Relaxed structures: CdZnTe2

In CdZnTe2, one Cd atom in 7 was replaced by Al, Cu or Bi. All runs used one cell of 28 atoms, in which the atoms and the lattice relaxed.

CdZnTe2 (R3m), relaxed in r2SCAN:
{"group": "R3m", "cell": {"a": 4.47, "c": 22.069}, "sites": [["Cd", "3a", 0, 0, 0.1549], ["Te", "3a", 0, 0, 0.2829], ["Te", "3a", 0, 0, 0.7727], ["Zn", "3a", 0, 0, 0.6528]]}

CdZnTe2 (R3m), relaxed in r2SCAN+D4:
{"group": "R3m", "cell": {"a": 4.449, "c": 21.985}, "sites": [["Cd", "3a", 0, 0, 0.845], ["Te", "3a", 0, 0, 0.2274], ["Te", "3a", 0, 0, 0.717], ["Zn", "3a", 0, 0, 0.3472]]}

CdZnTe2 (R3m), relaxed in HSE06:
{"group": "R3m", "cell": {"a": 4.486, "c": 22.113}, "sites": [["Cd", "3a", 0, 0, 0.1547], ["Te", "3a", 0, 0, 0.2826], ["Te", "3a", 0, 0, 0.7731], ["Zn", "3a", 0, 0, 0.6529]]}

Al substituting for Cd in CdZnTe2 (R3m), 1 in 7, relaxed in r2SCAN:
{"group": "R3", "cell": {"a": 11.782, "c": 22.183}, "sites": [["Al", "3a", 0, 0, 0.2278], ["Cd", "9b", 0.0523, 0.8141, 0.8907], ["Cd", "9b", 0.1397, 0.4276, 0.2255], ["Te", "3a", 0, 0, 0.1062], ["Te", "3a", 0, 0, 0.6078], ["Te", "9b", 0.0442, 0.8073, 0.7636], ["Te", "9b", 0.0447, 0.8182, 0.2724], ["Te", "9b", 0.1422, 0.4282, 0.0982], ["Te", "9b", 0.1476, 0.4291, 0.6103], ["Zn", "3a", 0, 0, 0.727], ["Zn", "9b", 0.0466, 0.8123, 0.3944], ["Zn", "9b", 0.1432, 0.4269, 0.7299]]}

Al substituting for Cd in CdZnTe2 (R3m), 1 in 7, relaxed in PBEsol:
{"group": "R3", "cell": {"a": 11.677, "c": 21.976}, "sites": [["Al", "3a", 0, 0, 0.2961], ["Cd", "9b", 0.0457, 0.2391, 0.965], ["Cd", "9b", 0.1473, 0.719, 0.2999], ["Te", "3a", 0, 0, 0.4186], ["Te", "3a", 0, 0, 0.9161], ["Te", "9b", 0.0475, 0.2386, 0.0922], ["Te", "9b", 0.0518, 0.2376, 0.5805], ["Te", "9b", 0.1408, 0.7112, 0.4269], ["Te", "9b", 0.1503, 0.7115, 0.9177], ["Zn", "3a", 0, 0, 0.7966], ["Zn", "9b", 0.0494, 0.2395, 0.4607], ["Zn", "9b", 0.1455, 0.7133, 0.7958]]}

Al substituting for Cd in CdZnTe2 (R3m), 1 in 7, relaxed in r2SCAN+D4:
{"group": "R3", "cell": {"a": 11.728, "c": 22.093}, "sites": [["Al", "3a", 0, 0, 0.2279], ["Cd", "9b", 0.0524, 0.8142, 0.8905], ["Cd", "9b", 0.1397, 0.4276, 0.2253], ["Te", "3a", 0, 0, 0.1062], ["Te", "3a", 0, 0, 0.6078], ["Te", "9b", 0.0442, 0.8073, 0.7635], ["Te", "9b", 0.0447, 0.818, 0.2725], ["Te", "9b", 0.1422, 0.4281, 0.0981], ["Te", "9b", 0.1477, 0.4291, 0.6104], ["Zn", "3a", 0, 0, 0.7271], ["Zn", "9b", 0.0467, 0.8123, 0.3944], ["Zn", "9b", 0.1434, 0.4272, 0.7301]]}

Al substituting for Cd in CdZnTe2 (R3m), 1 in 7, relaxed in HSE06:
{"group": "R3", "cell": {"a": 11.858, "c": 22.157}, "sites": [["Al", "3a", 0, 0, 0.6082], ["Cd", "9b", 0.0522, 0.8134, 0.2723], ["Cd", "9b", 0.1403, 0.4273, 0.6069], ["Te", "3a", 0, 0, 0.4862], ["Te", "3a", 0, 0, 0.9881], ["Te", "9b", 0.0445, 0.819, 0.653], ["Te", "9b", 0.0454, 0.8081, 0.1447], ["Te", "9b", 0.1426, 0.4283, 0.4792], ["Te", "9b", 0.1471, 0.4288, 0.9901], ["Zn", "3a", 0, 0, 0.1085], ["Zn", "9b", 0.0469, 0.8118, 0.7761], ["Zn", "9b", 0.1426, 0.4268, 0.1107]]}

Cu substituting for Cd in CdZnTe2 (R3m), 1 in 7, relaxed in r2SCAN:
{"group": "R3", "cell": {"a": 11.719, "c": 21.882}, "sites": [["Cd", "9b", 0.0533, 0.2438, 0.4395], ["Cd", "9b", 0.1398, 0.7168, 0.7742], ["Cu", "3a", 0, 0, 0.7736], ["Te", "3a", 0, 0, 0.3924], ["Te", "3a", 0, 0, 0.8923], ["Te", "9b", 0.0477, 0.2386, 0.5685], ["Te", "9b", 0.0493, 0.2375, 0.0577], ["Te", "9b", 0.1411, 0.7132, 0.903], ["Te", "9b", 0.1571, 0.7095, 0.3949], ["Zn", "3a", 0, 0, 0.2718], ["Zn", "9b", 0.0462, 0.232, 0.9365], ["Zn", "9b", 0.1442, 0.7137, 0.2745]]}

Cu substituting for Cd in CdZnTe2 (R3m), 1 in 7, relaxed in PBEsol:
{"group": "R3", "cell": {"a": 11.61, "c": 21.669}, "sites": [["Cd", "9b", 0.0498, 0.8061, 0.2734], ["Cd", "9b", 0.1431, 0.4229, 0.6081], ["Cu", "3a", 0, 0, 0.6071], ["Te", "3a", 0, 0, 0.489], ["Te", "3a", 0, 0, 0.9886], ["Te", "9b", 0.0427, 0.8242, 0.6525], ["Te", "9b", 0.0468, 0.8078, 0.1446], ["Te", "9b", 0.1425, 0.4282, 0.4792], ["Te", "9b", 0.1449, 0.4292, 0.9898], ["Zn", "3a", 0, 0, 0.1094], ["Zn", "9b", 0.0471, 0.8107, 0.7732], ["Zn", "9b", 0.1475, 0.4348, 0.1112]]}

Cu substituting for Cd in CdZnTe2 (R3m), 1 in 7, relaxed in r2SCAN+D4:
{"group": "R3", "cell": {"a": 11.666, "c": 21.795}, "sites": [["Cd", "9b", 0.0501, 0.8064, 0.8923], ["Cd", "9b", 0.1429, 0.4228, 0.2271], ["Cu", "3a", 0, 0, 0.2263], ["Te", "3a", 0, 0, 0.1077], ["Te", "3a", 0, 0, 0.6076], ["Te", "9b", 0.0428, 0.8237, 0.2718], ["Te", "9b", 0.0466, 0.8077, 0.7636], ["Te", "9b", 0.1424, 0.4281, 0.0982], ["Te", "9b", 0.1452, 0.4292, 0.609], ["Zn", "3a", 0, 0, 0.7283], ["Zn", "9b", 0.047, 0.8108, 0.3923], ["Zn", "9b", 0.1475, 0.4347, 0.7302]]}

Bi substituting for Cd in CdZnTe2 (R3m), 1 in 7, relaxed in r2SCAN:
{"group": "R3", "cell": {"a": 11.817, "c": 22.595}, "sites": [["Bi", "3a", 0, 0, 0.2151], ["Cd", "9b", 0.0497, 0.8119, 0.8929], ["Cd", "9b", 0.1478, 0.4288, 0.225], ["Te", "3a", 0, 0, 0.0796], ["Te", "3a", 0, 0, 0.61], ["Te", "9b", 0.0472, 0.8045, 0.2814], ["Te", "9b", 0.0498, 0.8116, 0.7671], ["Te", "9b", 0.1397, 0.4229, 0.6063], ["Te", "9b", 0.1423, 0.4262, 0.0999], ["Zn", "3a", 0, 0, 0.729], ["Zn", "9b", 0.0489, 0.8092, 0.4001], ["Zn", "9b", 0.1389, 0.4224, 0.7239]]}

Bi substituting for Cd in CdZnTe2 (R3m), 1 in 7, relaxed in PBEsol:
{"group": "R3", "cell": {"a": 11.732, "c": 22.326}, "sites": [["Bi", "3a", 0, 0, 0.3078], ["Cd", "9b", 0.0514, 0.2375, 0.9657], ["Cd", "9b", 0.146, 0.7164, 0.2976], ["Te", "3a", 0, 0, 0.4445], ["Te", "3a", 0, 0, 0.9143], ["Te", "9b", 0.0494, 0.2404, 0.091], ["Te", "9b", 0.0504, 0.2437, 0.5841], ["Te", "9b", 0.1368, 0.7142, 0.9096], ["Te", "9b", 0.145, 0.716, 0.4235], ["Zn", "3a", 0, 0, 0.7947], ["Zn", "9b", 0.0501, 0.2446, 0.4657], ["Zn", "9b", 0.1426, 0.7156, 0.7902]]}

Bi substituting for Cd in CdZnTe2 (R3m), 1 in 7, relaxed in r2SCAN+D4:
{"group": "R3", "cell": {"a": 11.764, "c": 22.493}, "sites": [["Bi", "3a", 0, 0, 0.7857], ["Cd", "9b", 0.0534, 0.2383, 0.4417], ["Cd", "9b", 0.1454, 0.7168, 0.7736], ["Te", "3a", 0, 0, 0.3898], ["Te", "3a", 0, 0, 0.9215], ["Te", "9b", 0.0496, 0.2406, 0.5668], ["Te", "9b", 0.0507, 0.2445, 0.0605], ["Te", "9b", 0.1383, 0.7135, 0.3851], ["Te", "9b", 0.1449, 0.7165, 0.8995], ["Zn", "3a", 0, 0, 0.2708], ["Zn", "9b", 0.0498, 0.2445, 0.9427], ["Zn", "9b", 0.1426, 0.7157, 0.2663]]}

Bi substituting for Cd in CdZnTe2 (R3m), 1 in 7, relaxed in HSE06:
{"group": "R3", "cell": {"a": 11.867, "c": 22.602}, "sites": [["Bi", "3a", 0, 0, 0.786], ["Cd", "9b", 0.052, 0.2382, 0.4408], ["Cd", "9b", 0.1451, 0.717, 0.7731], ["Te", "3a", 0, 0, 0.3903], ["Te", "3a", 0, 0, 0.9208], ["Te", "9b", 0.0493, 0.2399, 0.5665], ["Te", "9b", 0.0504, 0.2434, 0.0607], ["Te", "9b", 0.1386, 0.7139, 0.386], ["Te", "9b", 0.1446, 0.7164, 0.8994], ["Zn", "3a", 0, 0, 0.2708], ["Zn", "9b", 0.0493, 0.2443, 0.9427], ["Zn", "9b", 0.1424, 0.7154, 0.267]]}
